Triclinic Cu2ZnBr2I2 from first principles

Cu2ZnBr2I2 was derived from Ag2HgBr2I2 (P1) by replacing Hg by Zn, then replacing Ag by Cu.

Method
We optimised the atoms and lattice with plane-wave PBEsol in our DFT code. For comparison we relaxed it with the hybrid HSE06 (our DFT code), the machine-learned potential PET-MAD-S 1.6 and r2SCAN (our DFT code).

Computing times, on virtual CPUs of a shared AMD EPYC server
Method | k-points | One run
PBEsol (our DFT code) | 5×5×4 | 62 s on 1 CPU
r2SCAN (our DFT code) | 5×5×4 | 50 s on 1 CPU
MVS (VASP) | 5×5×4 | not given
RS-DDH (VASP) | 3×3×2 | not given
HSE06 (our DFT code) | 3×3×2 | 1.7 min on 1 CPU
PET-MAD-S 1.6 | n/a | under 1 s on 1 CPU
One run is the wall time to compute the 7-atom cell from scratch, at fixed geometry with those k-points, plus any analysis of its bands, orbitals and charges, which differs between methods. One run of RS-DDH (VASP) leaves out the run for its permittivity. Semilocal runs correct the energies, forces and stresses of HSE06 (our DFT code) for a coarse k-mesh, and a single run's time leaves them out.

Spin-orbit coupling is left out of the properties listed below, though the crystal holds I. The formation energy's elemental references include the Br2 molecule and the I2 molecule. The HSE06 k-mesh is coarse, which can put its gap about 0.05 eV off.

Structure
The crystal is triclinic, P1 (No. 1), with a = 5.648 Å, b = 5.771 Å, c = 7.014 Å, α = 112.8°, β = 113.5°, γ = 90.0°. Its sites are Br (0.372, 0.871, 0.243), (0.630, 0.639, 0.755); Cu (0.999, 0.000, 0.003), (0.258, 0.752, 0.499); I (0.105, 0.129, 0.733), (0.875, 0.375, 0.266); Zn (0.496, 0.513, 0.996). Zn has 2 Br at 2.44 and 2 I at 2.60 Å; Cu has 2 Br at 2.44 to 2.45 and 2 I at 2.55 to 2.56 Å.

Properties
Property | PBEsol | HSE06 | PET-MAD-S 1.6 | r2SCAN
Band gap (eV) | 1.38 | 2.89 | n/a | 1.83
Formation energy (eV/atom) | −0.550 | −0.695 | −0.643 | −0.640
Volume per atom (Å³) | 27.14 | 29.50 | 28.18 | 28.36
Mean static permittivity | 7.2 | n/a | n/a | 6.6
Bulk modulus (GPa) | 25 | 20 | 26 | 25
Harmonic-mean electron mass (m_e) | 0.212 | 0.264 | n/a | 0.256

In PBEsol the gap is direct. The tight-binding model GFN1-xTB disagrees on the harmonic-mean electron mass, giving 0.415 m_e.

Stability
At 0 K, PBEsol finds no imaginary vibration at the zone centre.